Relaxed structures: Pt2Sn3

The amount of Sc in Pt2Sn3 was varied, by putting it in place of one Pt atom in cells of 30 and 10 atoms. In each cell the atoms and the lattice relaxed.

Sc substituting for Pt in Pt2Sn3 (P63/mmc), 8.33% Sc, relaxed in r2SCAN (our DFT code):
{"group": "P31m", "cell": {"a": 7.608, "c": 13.206}, "sites": [["Pt", "1a", 0, 0, 0.6447], ["Pt", "2b", "1/3", "2/3", 0.6386], ["Pt", "2b", "1/3", "2/3", 0.8582], ["Pt", "3c", 0, 0.6626, 0.1476], ["Pt", "3c", 0, 0.6666, 0.3585], ["Sc", "1a", 0, 0, 0.8435], ["Sn", "1a", 0, 0, 0.0734], ["Sn", "1a", 0, 0, 0.4261], ["Sn", "2b", "1/3", "2/3", 0.0752], ["Sn", "2b", "1/3", "2/3", 0.428], ["Sn", "3c", 0, 0.331, 0.2529], ["Sn", "3c", 0, 0.3531, 0.7377], ["Sn", "3c", 0, 0.6585, 0.938], ["Sn", "3c", 0, 0.6706, 0.5693]]}

Sc substituting for Pt in Pt2Sn3 (P63/mmc), 8.33% Sc, relaxed in PBEsol (our DFT code):
{"group": "P31m", "cell": {"a": 7.58, "c": 13.123}, "sites": [["Pt", "1a", 0, 0, 0.3539], ["Pt", "2b", "1/3", "2/3", 0.1429], ["Pt", "2b", "1/3", "2/3", 0.3608], ["Pt", "3c", 0, 0.3333, 0.6421], ["Pt", "3c", 0, 0.3372, 0.8522], ["Sc", "1a", 0, 0, 0.1562], ["Sn", "1a", 0, 0, 0.5741], ["Sn", "1a", 0, 0, 0.9264], ["Sn", "2b", "1/3", "2/3", 0.5721], ["Sn", "2b", "1/3", "2/3", 0.9249], ["Sn", "3c", 0, 0.3292, 0.4304], ["Sn", "3c", 0, 0.3409, 0.0629], ["Sn", "3c", 0, 0.6479, 0.2607], ["Sn", "3c", 0, 0.6689, 0.7476]]}

Sc substituting for Pt in Pt2Sn3 (P63/mmc), 8.33% Sc, relaxed in r2SCAN+SOC (our DFT code):
{"group": "P31m", "cell": {"a": 7.601, "c": 13.187}, "sites": [["Pt", "1a", 0, 0, 0.6449], ["Pt", "2b", "1/3", "2/3", 0.6386], ["Pt", "2b", "1/3", "2/3", 0.858], ["Pt", "3c", 0, 0.6625, 0.148], ["Pt", "3c", 0, 0.6668, 0.3584], ["Sc", "1a", 0, 0, 0.8438], ["Sn", "1a", 0, 0, 0.0735], ["Sn", "1a", 0, 0, 0.426], ["Sn", "2b", "1/3", "2/3", 0.0752], ["Sn", "2b", "1/3", "2/3", 0.4281], ["Sn", "3c", 0, 0.3311, 0.2526], ["Sn", "3c", 0, 0.3528, 0.7378], ["Sn", "3c", 0, 0.6583, 0.9379], ["Sn", "3c", 0, 0.6706, 0.5693]]}

Sc substituting for Pt in Pt2Sn3 (P63/mmc), 8.33% Sc, relaxed in HSE06 (our DFT code):
{"group": "P31m", "cell": {"a": 7.586, "c": 13.176}, "sites": [["Pt", "1a", 0, 0, 0.6461], ["Pt", "2b", "1/3", "2/3", 0.6382], ["Pt", "2b", "1/3", "2/3", 0.8573], ["Pt", "3c", 0, 0.6628, 0.1478], ["Pt", "3c", 0, 0.6666, 0.3585], ["Sc", "1a", 0, 0, 0.8447], ["Sn", "1a", 0, 0, 0.0739], ["Sn", "1a", 0, 0, 0.4262], ["Sn", "2b", "1/3", "2/3", 0.0752], ["Sn", "2b", "1/3", "2/3", 0.4282], ["Sn", "3c", 0, 0.3311, 0.2532], ["Sn", "3c", 0, 0.3533, 0.7367], ["Sn", "3c", 0, 0.6582, 0.9386], ["Sn", "3c", 0, 0.6712, 0.569]]}

Sc substituting for Pt in Pt2Sn3 (P63/mmc), 8.33% Sc, relaxed in optB88-vdW (CP2K):
{"group": "P31m", "cell": {"a": 7.787, "c": 13.475}, "sites": [["Pt", "1a", 0, 0, 0.6474], ["Pt", "2b", "1/3", "2/3", 0.6399], ["Pt", "2b", "1/3", "2/3", 0.8584], ["Pt", "3c", 0, 0.6628, 0.1475], ["Pt", "3c", 0, 0.6668, 0.3574], ["Sc", "1a", 0, 0, 0.8419], ["Sn", "1a", 0, 0, 0.0739], ["Sn", "1a", 0, 0, 0.424], ["Sn", "2b", "1/3", "2/3", 0.0756], ["Sn", "2b", "1/3", "2/3", 0.4275], ["Sn", "3c", 0, 0.3312, 0.2513], ["Sn", "3c", 0, 0.3527, 0.7406], ["Sn", "3c", 0, 0.6606, 0.9359], ["Sn", "3c", 0, 0.6715, 0.5706]]}

Sc substituting for Pt in Pt2Sn3 (P63/mmc), 25% Sc, relaxed in r2SCAN (our DFT code):
10
Lattice="4.3552 0 0 -2.1776 3.7717 0 0 0 13.8496" pbc="T T T"
Sn 2.178 1.257 0.574
Sc 0 2.514 2.154
Sn 0 0 3.875
Pt 0 2.514 5.038
Sn 2.178 1.257 6.054
Sn 0 2.514 7.938
Pt 2.178 1.257 8.879
Sn 0 0 10.297
Pt 2.178 1.257 11.662
Sn 0 2.514 12.777

Sc substituting for Pt in Pt2Sn3 (P63/mmc), 25% Sc, relaxed in PBEsol (our DFT code):
10
Lattice="4.3337 0 0 -2.1669 3.7531 0 0 0 13.7652" pbc="T T T"
Sn 2.167 1.251 0.592
Sc 0 2.502 2.142
Sn 0 0 3.822
Pt 0 2.502 4.992
Sn 2.167 1.251 6.009
Sn 0 2.502 7.889
Pt 2.167 1.251 8.836
Sn 0 0 10.244
Pt 2.167 1.251 11.598
Sn 0 2.502 12.703

Sc substituting for Pt in Pt2Sn3 (P63/mmc), 25% Sc, relaxed in r2SCAN+SOC (our DFT code):
10
Lattice="4.3528 0 0 -2.1764 3.7696 0 0 0 13.8307" pbc="T T T"
Sn 2.176 1.257 0.57
Sc 0 2.513 2.154
Sn 0 0 3.873
Pt 0 2.513 5.035
Sn 2.176 1.257 6.047
Sn 0 2.513 7.928
Pt 2.176 1.257 8.87
Sn 0 0 10.282
Pt 2.176 1.257 11.641
Sn 0 2.513 12.754

Sc substituting for Pt in Pt2Sn3 (P63/mmc), 25% Sc, relaxed in HSE06 (our DFT code):
10
Lattice="4.3466 0 0 -2.1733 3.7643 0 0 0 13.8075" pbc="T T T"
Sn 2.173 1.255 0.566
Sc 0 2.51 2.15
Sn 0 0 3.879
Pt 0 2.51 5.028
Sn 2.173 1.255 6.037
Sn 0 2.51 7.914
Pt 2.173 1.255 8.85
Sn 0 0 10.25
Pt 2.173 1.255 11.626
Sn 0 2.51 12.736

Sc substituting for Pt in Pt2Sn3 (P63/mmc), 25% Sc, relaxed in optB88-vdW (CP2K):
10
Lattice="4.4492 0 0 -2.2246 3.8531 0 0 0 14.0767" pbc="T T T"
Sn 2.225 1.284 0.659
Sc 0 2.569 2.204
Sn 0 0 3.845
Pt 0 2.569 5.045
Sn 2.225 1.284 6.105
Sn 0 2.569 8.073
Pt 2.225 1.284 9.046
Sn 0 0 10.51
Pt 2.225 1.284 11.875
Sn 0 2.569 13.023
